Relaxed structures: Fe2Co

One point defect at a time was put into Fe2Co: Fe vacancy; Co-on-Fe antisite; Co vacancy. The perfect cell has 27 atoms. Its lattice was held, and the atoms relaxed.

Fe2Co (I4/mmm), spin-polarized, relaxed in r2SCAN:
{"group": "I4/mmm", "cell": {"a": 2.83, "c": 8.626}, "sites": [["Co", "2a", 0, 0, 0], ["Fe", "4e", 0, 0, 0.3368]]}

A neutral Fe vacancy in Fe2Co (I4/mmm), 27-atom cell, spin-polarized, relaxed in r2SCAN:
{"group": "I4mm", "cell": {"a": 8.49, "c": 8.626}, "sites": [["Co", "2a", 0, 0, 0.6713], ["Co", "8c", 0.1668, 0.1668, 0.1676], ["Co", "8d", 0, 0.3321, 0.6658], ["Fe", "2a", 0, 0, 0.0085], ["Fe", "8c", 0.1622, 0.1622, 0.5004], ["Fe", "8c", 0.1678, 0.1678, 0.8307], ["Fe", "8d", 0, 0.3326, 0.0045], ["Fe", "8d", 0, 0.3343, 0.328]]}

A neutral Fe vacancy in Fe2Co (I4/mmm), 27-atom cell, spin-polarized, relaxed in PBEsol:
{"group": "I4mm", "cell": {"a": 8.39, "c": 8.475}, "sites": [["Co", "2a", 0, 0, 0.6705], ["Co", "8c", 0.1663, 0.1663, 0.1678], ["Co", "8d", 0, 0.3319, 0.6658], ["Fe", "2a", 0, 0, 0.0049], ["Fe", "8c", 0.1629, 0.1629, 0.4984], ["Fe", "8c", 0.1677, 0.1677, 0.8327], ["Fe", "8d", 0, 0.3329, 0.0027], ["Fe", "8d", 0, 0.3337, 0.3308]]}

A neutral Co-on-Fe antisite in Fe2Co (I4/mmm), 27-atom cell, spin-polarized, relaxed in r2SCAN:
{"group": "I4mm", "cell": {"a": 8.49, "c": 8.626}, "sites": [["Co", "2a", 0, 0, 0.3353], ["Co", "2a", 0, 0, 0.667], ["Co", "8c", 0.1661, 0.1661, 0.1675], ["Co", "8d", 0, 0.3331, 0.6662], ["Fe", "2a", 0, 0, 0.0045], ["Fe", "8c", 0.1661, 0.1661, 0.5024], ["Fe", "8c", 0.1665, 0.1665, 0.8298], ["Fe", "8d", 0, 0.3331, 0.0032], ["Fe", "8d", 0, 0.3342, 0.3293]]}

A neutral Co-on-Fe antisite in Fe2Co (I4/mmm), 27-atom cell, spin-polarized, relaxed in PBEsol:
{"group": "I4mm", "cell": {"a": 8.39, "c": 8.475}, "sites": [["Co", "2a", 0, 0, 0.3374], ["Co", "2a", 0, 0, 0.6667], ["Co", "8c", 0.1667, 0.1667, 0.1666], ["Co", "8d", 0, 0.3332, 0.6663], ["Fe", "2a", 0, 0, 0.0023], ["Fe", "8c", 0.1665, 0.1665, 0.8322], ["Fe", "8c", 0.1667, 0.1667, 0.5006], ["Fe", "8d", 0, 0.3333, 0.3318], ["Fe", "8d", 0, 0.3334, 0.0008]]}

A neutral Co vacancy in Fe2Co (I4/mmm), 27-atom cell, spin-polarized, relaxed in r2SCAN:
{"group": "I4/mmm", "cell": {"a": 8.49, "c": 8.626}, "sites": [["Co", "8h", 0.1684, 0.1684, 0.5], ["Co", "8i", 0, 0.3371, 0], ["Fe", "4e", 0, 0, 0.3416], ["Fe", "16m", 0.1615, 0.1615, 0.1582], ["Fe", "16n", 0, 0.3317, 0.3351]]}

A neutral Co vacancy in Fe2Co (I4/mmm), 27-atom cell, spin-polarized, relaxed in PBEsol:
{"group": "I4/mmm", "cell": {"a": 8.39, "c": 8.475}, "sites": [["Co", "8h", 0.1681, 0.1681, 0.5], ["Co", "8i", 0, 0.3373, 0], ["Fe", "4e", 0, 0, 0.3384], ["Fe", "16m", 0.1615, 0.1615, 0.1602], ["Fe", "16n", 0, 0.3317, 0.3328]]}
